TaW3Se8 (P-6m2)

The starting structure is that of WSe2 (P6_3/mmc), with 1/4 of the W replaced by Ta in one ordered arrangement.

Method
VASP relaxed the cell in PBE+D3(BJ), with PBE PAW potentials (Se, Ta_pv, W_sv), a 450 eV cutoff, Gaussian smearing of 0.1 eV.

Computing times, on virtual CPUs of a shared server
Method | k-points | One run
PBE+D3(BJ) (VASP) | 11×11×1 | not given
SCAN (GPAW) | 11×11×1 | 99 s on 8 CPUs
One run is the wall time to compute the 12-atom cell from scratch, at fixed geometry with those k-points, plus any analysis of its bands, orbitals and charges, which differs between methods.

The density of states is a broadened average over interpolated bands, and can be 20% or more from the value at the Fermi level itself. The orbitals' densities at the program's own Fermi level add up to more than the PBE+D3(BJ) density of states. Two such values in three are over 10% too low, and some by half.

Structure
The crystal is hexagonal, P-6m2 (No. 187), with a = 3.317 Å, c = 25.458 Å. Its sites are Se 2i (2/3, 1/3, 0.3154), 2g (0, 0, 0.0657), 2i (2/3, 1/3, 0.1840), 2g (0, 0, 0.4325); Ta 1f (2/3, 1/3, 1/2); W 2g (0, 0, 0.2497), 1e (2/3, 1/3, 0).

Properties
Property | PBE+D3(BJ)
Formation energy (eV/atom) | −0.607
Bulk modulus (GPa) | 57
Density of states within 0.4 eV of E_F (states/eV per atom) | 0.20
Shear modulus (GPa) | 40

Stability
At 0 K, PBE+D3(BJ) finds no imaginary vibration at the zone centre.